Mg2SiSe4 (I-42m)

Mg2SiSe4 was derived from Mg2GeSe4 (I-42m) by replacing Ge by Si.

Structure relaxed by r2SCAN in our DFT code. Relaxed separately: the hybrid HSE06 (our DFT code), PBEsol (our DFT code) and the machine-learned potential PET-OMat-S.

Computing times, on virtual CPUs of a shared AMD EPYC server
Method | k-points | One run
r2SCAN (our DFT code) | 5×5×5 | 45 s on 1 CPU
PBEsol (our DFT code) | 5×5×5 | 23 s on 1 CPU
r2SCAN+SOC (our DFT code) | 5×5×5 | 84 s on 1 CPU
MS-PBEl (VASP) | 5×5×5 | not given
DD-r2SCANH (VASP) | 3×3×3 | not given
HSE06 (our DFT code) | 3×3×3 | 62 s on 1 CPU
PET-OMat-S | n/a | under 1 s on 1 CPU
One run is the wall time to compute the 7-atom cell from scratch, at fixed geometry with those k-points, plus any analysis of its bands, orbitals and charges, which differs between methods. One run of DD-r2SCANH (VASP) leaves out the run for its permittivity. Semilocal runs correct the energies, forces and stresses of HSE06 (our DFT code) for a coarse k-mesh, and a single run's time leaves them out.

The HSE06 k-mesh is coarse, which can put its gap about 0.05 eV off.

data_Mg2SiSe4
_symmetry_space_group_name_H-M 'I-42m'
_symmetry_Int_Tables_number 121
_cell_length_a 6.161
_cell_length_b 6.161
_cell_length_c 9.982
_cell_angle_alpha 90
_cell_angle_beta 90
_cell_angle_gamma 90
loop_
_atom_site_label
_atom_site_fract_x
_atom_site_fract_y
_atom_site_fract_z
Mg1 0 0.5 0.25
Si1 0 0 0
Se1 0.2726 0.2726 0.3875

Mg has 4 Se at 2.58 Å; Si has 4 Se at 2.28 Å.

Property | Method and value
Band gap (eV) | r2SCAN gives 3.29, HSE06 gives 3.69, PBEsol gives 2.60
Formation energy (eV/atom) | r2SCAN gives −1.049, HSE06 gives −1.019, PBEsol gives −0.859, PET-OMat-S gives −0.884
Volume per atom (Å³) | r2SCAN gives 27.06, HSE06 gives 27.18, PBEsol gives 26.45, PET-OMat-S gives 27.73
Mean static permittivity | r2SCAN gives 7.1, PBEsol gives 7.9
Bulk modulus (GPa) | HSE06 gives 31, PBEsol gives 29, PET-OMat-S gives 28
Harmonic-mean electron mass (m_e) | HSE06 gives 0.244, PBEsol gives 0.239
Mean electronic permittivity | r2SCAN gives 4.56, PBEsol gives 5.22
Shear modulus (GPa) | HSE06 gives 14, PBEsol gives 11, PET-OMat-S gives 10

In r2SCAN the gap is indirect; the valence edge is mainly Se p; the conduction edge is mainly Se p and Si s. Local-orbital rev-vdW-DF2 in the program CP2K has no result, as it failed a test of convergence.

At 0 K, r2SCAN finds no imaginary vibration at the zone centre.